Relaxed structures: Y3Sc3FeSb2

In Y3Sc3FeSb2, a fraction x of the Sb atoms was replaced by P. Every composition used one cell of 9 atoms with 2 of these sites, and the atoms and the lattice relaxed.

Y3Sc3FeSb2 (Amm2), relaxed in LAK (VASP):
{"group": "Amm2", "cell": {"a": 4.112, "b": 13.78, "c": 8.024}, "sites": [["Fe", "2b", 0.5, 0, 0.0408], ["Sb", "4d", 0, 0.1631, 0.4918], ["Sc", "2b", 0.5, 0, 0.3824], ["Sc", "4d", 0, 0.1158, 0.1168], ["Y", "2a", 0, 0, 0.773], ["Y", "4e", 0.5, 0.2041, 0.7933]]}

Y3Sc3FeSb2 (Amm2), relaxed in LDA (SIESTA):
{"group": "Amm2", "cell": {"a": 3.956, "b": 13.308, "c": 7.775}, "sites": [["Fe", "2b", 0.5, 0, 0.0329], ["Sb", "4d", 0, 0.1624, 0.4917], ["Sc", "2b", 0.5, 0, 0.3794], ["Sc", "4d", 0, 0.1159, 0.1173], ["Y", "2a", 0, 0, 0.7777], ["Y", "4e", 0.5, 0.2019, 0.796]]}

Y3Sc3FeSbP (Pm), relaxed in PBEsol (VASP):
{"group": "Pm", "cell": {"a": 7.574, "b": 3.913, "c": 7.63, "beta": 119.67}, "sites": [["Fe", "1b", 0.9644, 0.5, 0.9642], ["P", "1a", 0.347, 0, 0.6719], ["Sb", "1a", 0.6732, 0, 0.3441], ["Sc", "1a", 0.0023, 0, 0.7652], ["Sc", "1a", 0.7569, 0, 0.9933], ["Sc", "1b", 0.5971, 0.5, 0.6179], ["Y", "1a", 0.227, 0, 0.2324], ["Y", "1b", 0.0274, 0.5, 0.4299], ["Y", "1b", 0.4048, 0.5, 0.981]]}

Y3Sc3FeSbP (Pm), relaxed in LAK (VASP):
{"group": "Pm", "cell": {"a": 7.729, "b": 4.043, "c": 7.78, "beta": 119.52}, "sites": [["Fe", "1b", 0.9569, 0.5, 0.957], ["P", "1a", 0.3449, 0, 0.672], ["Sb", "1a", 0.6745, 0, 0.3451], ["Sc", "1a", 0.0054, 0, 0.7672], ["Sc", "1a", 0.7565, 0, 0.9922], ["Sc", "1b", 0.5977, 0.5, 0.6163], ["Y", "1a", 0.2297, 0, 0.2357], ["Y", "1b", 0.0265, 0.5, 0.4314], ["Y", "1b", 0.4081, 0.5, 0.983]]}

Y3Sc3FeSbP (Pm), relaxed in LDA (SIESTA):
{"group": "Pm", "cell": {"a": 7.493, "b": 3.868, "c": 7.552, "beta": 119.52}, "sites": [["Fe", "1b", 0.9633, 0.5, 0.9632], ["P", "1a", 0.3481, 0, 0.6717], ["Sb", "1a", 0.673, 0, 0.3453], ["Sc", "1a", 0.0033, 0, 0.7657], ["Sc", "1a", 0.7567, 0, 0.9935], ["Sc", "1b", 0.5973, 0.5, 0.6183], ["Y", "1a", 0.2254, 0, 0.2311], ["Y", "1b", 0.0275, 0.5, 0.4301], ["Y", "1b", 0.4053, 0.5, 0.9812]]}

Y3Sc3FeP2 (Amm2), relaxed in PBEsol (VASP):
{"group": "Amm2", "cell": {"a": 3.877, "b": 12.712, "c": 7.392}, "sites": [["Fe", "2b", 0.5, 0, 0.0373], ["P", "4d", 0, 0.1642, 0.4907], ["Sc", "2b", 0.5, 0, 0.398], ["Sc", "4d", 0, 0.1226, 0.1229], ["Y", "2a", 0, 0, 0.7636], ["Y", "4e", 0.5, 0.2096, 0.7869]]}

Y3Sc3FeP2 (Amm2), relaxed in LAK (VASP):
{"group": "Amm2", "cell": {"a": 4.011, "b": 12.939, "c": 7.565}, "sites": [["Fe", "2b", 0.5, 0, 0.0447], ["P", "4d", 0, 0.1644, 0.4897], ["Sc", "2b", 0.5, 0, 0.3976], ["Sc", "4d", 0, 0.1226, 0.1227], ["Y", "2a", 0, 0, 0.7608], ["Y", "4e", 0.5, 0.2091, 0.7861]]}

Y3Sc3FeP2 (Amm2), relaxed in LDA (SIESTA):
{"group": "Amm2", "cell": {"a": 3.827, "b": 12.566, "c": 7.342}, "sites": [["Fe", "2b", 0.5, 0, 0.0393], ["P", "4d", 0, 0.1631, 0.4901], ["Sc", "2b", 0.5, 0, 0.3981], ["Sc", "4d", 0, 0.123, 0.1223], ["Y", "2a", 0, 0, 0.7652], ["Y", "4e", 0.5, 0.2102, 0.7863]]}
